Relaxed structures: InGa4AlN6

A uniaxial stress strained InGa4AlN6 along [0001]. Positive strain is tensile. The atoms and the rest of the lattice relaxed, so that the only stress is the imposed one.

InGa4AlN6 (P3), relaxed in PBEsol (VASP):
{"group": "P3", "cell": {"a": 5.59, "c": 5.232}, "sites": [["Al", "1a", 0, 0, 0.9973], ["Ga", "1c", "2/3", "1/3", 0.9977], ["Ga", "3d", 0.3316, 0.324, 0.4999], ["In", "1b", "1/3", "2/3", 0.9956], ["N", "1a", 0, 0, 0.3621], ["N", "1b", "1/3", "2/3", 0.4097], ["N", "1c", "2/3", "1/3", 0.3728], ["N", "3d", 0.3265, 0.2994, 0.8717]]}

InGa4AlN6 (P3), relaxed in LDA (GPAW):
{"group": "P3", "cell": {"a": 5.588, "c": 5.229}, "sites": [["Al", "1a", 0, 0, 0.9975], ["Ga", "1c", "2/3", "1/3", 0.9976], ["Ga", "3d", 0.3307, 0.3243, 0.4997], ["In", "1b", "1/3", "2/3", 0.9958], ["N", "1a", 0, 0, 0.3596], ["N", "1b", "1/3", "2/3", 0.4047], ["N", "1c", "2/3", "1/3", 0.374], ["N", "3d", 0.3235, 0.3014, 0.8739]]}

InGa4AlN6 (P3), relaxed in r2SCAN+D3(BJ) (GPAW):
{"group": "P3", "cell": {"a": 5.613, "c": 5.242}, "sites": [["Al", "1a", 0, 0, 0.9972], ["Ga", "1c", "2/3", "1/3", 0.9973], ["Ga", "3d", 0.3307, 0.3238, 0.4997], ["In", "1b", "1/3", "2/3", 0.9946], ["N", "1a", 0, 0, 0.3595], ["N", "1b", "1/3", "2/3", 0.4071], ["N", "1c", "2/3", "1/3", 0.3739], ["N", "3d", 0.3234, 0.2993, 0.8738]]}

InGa4AlN6 (P3), -0.5% uniaxial strain along [0001], relaxed in r2SCAN (VASP):
{"group": "P3", "cell": {"a": 5.607, "c": 5.209}, "sites": [["Al", "1a", 0, 0, 0.9967], ["Ga", "1c", "2/3", "1/3", 0.9971], ["Ga", "3d", 0.3313, 0.3235, 0.4994], ["In", "1b", "1/3", "2/3", 0.9938], ["N", "1a", 0, 0, 0.3612], ["N", "1b", "1/3", "2/3", 0.4106], ["N", "1c", "2/3", "1/3", 0.3736], ["N", "3d", 0.3254, 0.298, 0.8729]]}

InGa4AlN6 (P3), -0.5% uniaxial strain along [0001], relaxed in PBEsol (VASP):
{"group": "P3", "cell": {"a": 5.596, "c": 5.206}, "sites": [["Al", "1a", 0, 0, 0.997], ["Ga", "1c", "2/3", "1/3", 0.9974], ["Ga", "3d", 0.3316, 0.324, 0.4994], ["In", "1b", "1/3", "2/3", 0.9945], ["N", "1a", 0, 0, 0.3627], ["N", "1b", "1/3", "2/3", 0.4102], ["N", "1c", "2/3", "1/3", 0.3733], ["N", "3d", 0.3265, 0.2993, 0.8723]]}

InGa4AlN6 (P3), -0.5% uniaxial strain along [0001], relaxed in LDA (GPAW):
{"group": "P3", "cell": {"a": 5.595, "c": 5.203}, "sites": [["Al", "1a", 0, 0, 0.9972], ["Ga", "1c", "2/3", "1/3", 0.9971], ["Ga", "3d", 0.3307, 0.3243, 0.4992], ["In", "1b", "1/3", "2/3", 0.9947], ["N", "1a", 0, 0, 0.3601], ["N", "1b", "1/3", "2/3", 0.4052], ["N", "1c", "2/3", "1/3", 0.3746], ["N", "3d", 0.3235, 0.3013, 0.8745]]}

InGa4AlN6 (P3), -0.5% uniaxial strain along [0001], relaxed in r2SCAN+D3(BJ) (GPAW):
{"group": "P3", "cell": {"a": 5.62, "c": 5.216}, "sites": [["Al", "1a", 0, 0, 0.9969], ["Ga", "1c", "2/3", "1/3", 0.9968], ["Ga", "3d", 0.3307, 0.3238, 0.4991], ["In", "1b", "1/3", "2/3", 0.9935], ["N", "1a", 0, 0, 0.36], ["N", "1b", "1/3", "2/3", 0.4076], ["N", "1c", "2/3", "1/3", 0.3745], ["N", "3d", 0.3234, 0.2993, 0.8744]]}

InGa4AlN6 (P3), -1% uniaxial strain along [0001], relaxed in r2SCAN (VASP):
{"group": "P3", "cell": {"a": 5.613, "c": 5.183}, "sites": [["Al", "1a", 0, 0, 0.9966], ["Ga", "1c", "2/3", "1/3", 0.9964], ["Ga", "3d", 0.3313, 0.3235, 0.4989], ["In", "1b", "1/3", "2/3", 0.9927], ["N", "1a", 0, 0, 0.3619], ["N", "1b", "1/3", "2/3", 0.4112], ["N", "1c", "2/3", "1/3", 0.374], ["N", "3d", 0.3253, 0.2979, 0.8735]]}

InGa4AlN6 (P3), -1% uniaxial strain along [0001], relaxed in PBEsol (VASP):
{"group": "P3", "cell": {"a": 5.603, "c": 5.18}, "sites": [["Al", "1a", 0, 0, 0.9967], ["Ga", "1c", "2/3", "1/3", 0.9969], ["Ga", "3d", 0.3316, 0.324, 0.4988], ["In", "1b", "1/3", "2/3", 0.9934], ["N", "1a", 0, 0, 0.3633], ["N", "1b", "1/3", "2/3", 0.4107], ["N", "1c", "2/3", "1/3", 0.3738], ["N", "3d", 0.3265, 0.2992, 0.8729]]}

InGa4AlN6 (P3), -1% uniaxial strain along [0001], relaxed in LDA (GPAW):
{"group": "P3", "cell": {"a": 5.602, "c": 5.177}, "sites": [["Al", "1a", 0, 0, 0.9968], ["Ga", "1c", "2/3", "1/3", 0.9966], ["Ga", "3d", 0.3308, 0.3243, 0.4986], ["In", "1b", "1/3", "2/3", 0.9935], ["N", "1a", 0, 0, 0.3607], ["N", "1b", "1/3", "2/3", 0.4058], ["N", "1c", "2/3", "1/3", 0.3752], ["N", "3d", 0.3235, 0.3012, 0.8752]]}

InGa4AlN6 (P3), -1% uniaxial strain along [0001], relaxed in r2SCAN+D3(BJ) (GPAW):
{"group": "P3", "cell": {"a": 5.627, "c": 5.19}, "sites": [["Al", "1a", 0, 0, 0.9966], ["Ga", "1c", "2/3", "1/3", 0.9963], ["Ga", "3d", 0.3308, 0.3238, 0.4985], ["In", "1b", "1/3", "2/3", 0.9923], ["N", "1a", 0, 0, 0.3606], ["N", "1b", "1/3", "2/3", 0.4082], ["N", "1c", "2/3", "1/3", 0.3751], ["N", "3d", 0.3234, 0.2992, 0.8751]]}

InGa4AlN6 (P3), -1.5% uniaxial strain along [0001], relaxed in r2SCAN (VASP):
{"group": "P3", "cell": {"a": 5.62, "c": 5.157}, "sites": [["Al", "1a", 0, 0, 0.9963], ["Ga", "1c", "2/3", "1/3", 0.996], ["Ga", "3d", 0.3313, 0.3234, 0.4983], ["In", "1b", "1/3", "2/3", 0.9915], ["N", "1a", 0, 0, 0.3625], ["N", "1b", "1/3", "2/3", 0.4118], ["N", "1c", "2/3", "1/3", 0.3746], ["N", "3d", 0.3253, 0.2978, 0.8741]]}

InGa4AlN6 (P3), -1.5% uniaxial strain along [0001], relaxed in PBEsol (VASP):
{"group": "P3", "cell": {"a": 5.609, "c": 5.153}, "sites": [["Al", "1a", 0, 0, 0.9964], ["Ga", "1c", "2/3", "1/3", 0.9965], ["Ga", "3d", 0.3316, 0.3239, 0.4982], ["In", "1b", "1/3", "2/3", 0.9922], ["N", "1a", 0, 0, 0.3639], ["N", "1b", "1/3", "2/3", 0.4113], ["N", "1c", "2/3", "1/3", 0.3744], ["N", "3d", 0.3265, 0.2991, 0.8735]]}

InGa4AlN6 (P3), -1.5% uniaxial strain along [0001], relaxed in LDA (GPAW):
{"group": "P3", "cell": {"a": 5.609, "c": 5.151}, "sites": [["Al", "1a", 0, 0, 0.9964], ["Ga", "1c", "2/3", "1/3", 0.996], ["Ga", "3d", 0.3308, 0.3243, 0.4979], ["In", "1b", "1/3", "2/3", 0.9924], ["N", "1a", 0, 0, 0.3614], ["N", "1b", "1/3", "2/3", 0.4064], ["N", "1c", "2/3", "1/3", 0.3758], ["N", "3d", 0.3234, 0.3011, 0.8759]]}

InGa4AlN6 (P3), -1.5% uniaxial strain along [0001], relaxed in r2SCAN+D3(BJ) (GPAW):
{"group": "P3", "cell": {"a": 5.634, "c": 5.164}, "sites": [["Al", "1a", 0, 0, 0.9963], ["Ga", "1c", "2/3", "1/3", 0.9958], ["Ga", "3d", 0.3308, 0.3238, 0.4979], ["In", "1b", "1/3", "2/3", 0.9911], ["N", "1a", 0, 0, 0.3612], ["N", "1b", "1/3", "2/3", 0.4088], ["N", "1c", "2/3", "1/3", 0.3758], ["N", "3d", 0.3234, 0.2991, 0.8758]]}

InGa4AlN6 (P3), -1.5% uniaxial strain along [0001], other dimensions held, relaxed in r2SCAN (VASP):
{"group": "P3", "cell": {"a": 5.601, "c": 5.157}, "sites": [["Al", "1a", 0, 0, 0.9965], ["Ga", "1c", "2/3", "1/3", 0.9963], ["Ga", "3d", 0.3313, 0.3235, 0.4985], ["In", "1b", "1/3", "2/3", 0.9921], ["N", "1a", 0, 0, 0.3622], ["N", "1b", "1/3", "2/3", 0.4116], ["N", "1c", "2/3", "1/3", 0.3743], ["N", "3d", 0.3253, 0.2978, 0.8738]]}

InGa4AlN6 (P3), -1.5% uniaxial strain along [0001], other dimensions held, relaxed in PBEsol (VASP):
{"group": "P3", "cell": {"a": 5.59, "c": 5.153}, "sites": [["Al", "1a", 0, 0, 0.9966], ["Ga", "1c", "2/3", "1/3", 0.9968], ["Ga", "3d", 0.3316, 0.3239, 0.4985], ["In", "1b", "1/3", "2/3", 0.9927], ["N", "1a", 0, 0, 0.3636], ["N", "1b", "1/3", "2/3", 0.4111], ["N", "1c", "2/3", "1/3", 0.3742], ["N", "3d", 0.3265, 0.2991, 0.8732]]}

InGa4AlN6 (P3), -1.5% uniaxial strain along [0001], other dimensions held, relaxed in LDA (GPAW):
{"group": "P3", "cell": {"a": 5.589, "c": 5.151}, "sites": [["Al", "1a", 0, 0, 0.9967], ["Ga", "1c", "2/3", "1/3", 0.9964], ["Ga", "3d", 0.3307, 0.3243, 0.4982], ["In", "1b", "1/3", "2/3", 0.993], ["N", "1a", 0, 0, 0.3609], ["N", "1b", "1/3", "2/3", 0.4061], ["N", "1c", "2/3", "1/3", 0.3755], ["N", "3d", 0.3234, 0.3011, 0.8756]]}

InGa4AlN6 (P3), -1.5% uniaxial strain along [0001], other dimensions held, relaxed in r2SCAN+D3(BJ) (GPAW):
{"group": "P3", "cell": {"a": 5.614, "c": 5.164}, "sites": [["Al", "1a", 0, 0, 0.9965], ["Ga", "1c", "2/3", "1/3", 0.9961], ["Ga", "3d", 0.3307, 0.3237, 0.4982], ["In", "1b", "1/3", "2/3", 0.9918], ["N", "1a", 0, 0, 0.3608], ["N", "1b", "1/3", "2/3", 0.4085], ["N", "1c", "2/3", "1/3", 0.3755], ["N", "3d", 0.3233, 0.2991, 0.8754]]}
